Relaxed structures: Si

In pure Si, one Si atom in 54 was replaced by B or Al. All runs used one cell of 54 atoms, in which the atoms and the lattice relaxed.

Al substituting for Si in Si (Fd-3m), 1 in 54, spin-polarized, relaxed in PBE:
{"group": "F-43m", "cell": {"a": 16.442}, "sites": [["Al", "4a", 0, 0, 0], ["Si", "4c", 0.25, 0.25, 0.25], ["Si", "16e", 0.0833, 0.0833, 0.5833], ["Si", "16e", 0.0853, 0.0853, 0.9147], ["Si", "16e", 0.1666, 0.1666, 0.3334], ["Si", "16e", 0.1667, 0.1667, 0.6667], ["Si", "24f", 0, 0, 0.3332], ["Si", "24g", 0.083, 0.25, 0.75], ["Si", "48h", 0.0006, 0.1669, 0.8331], ["Si", "48h", 0.0833, 0.0833, 0.2497]]}
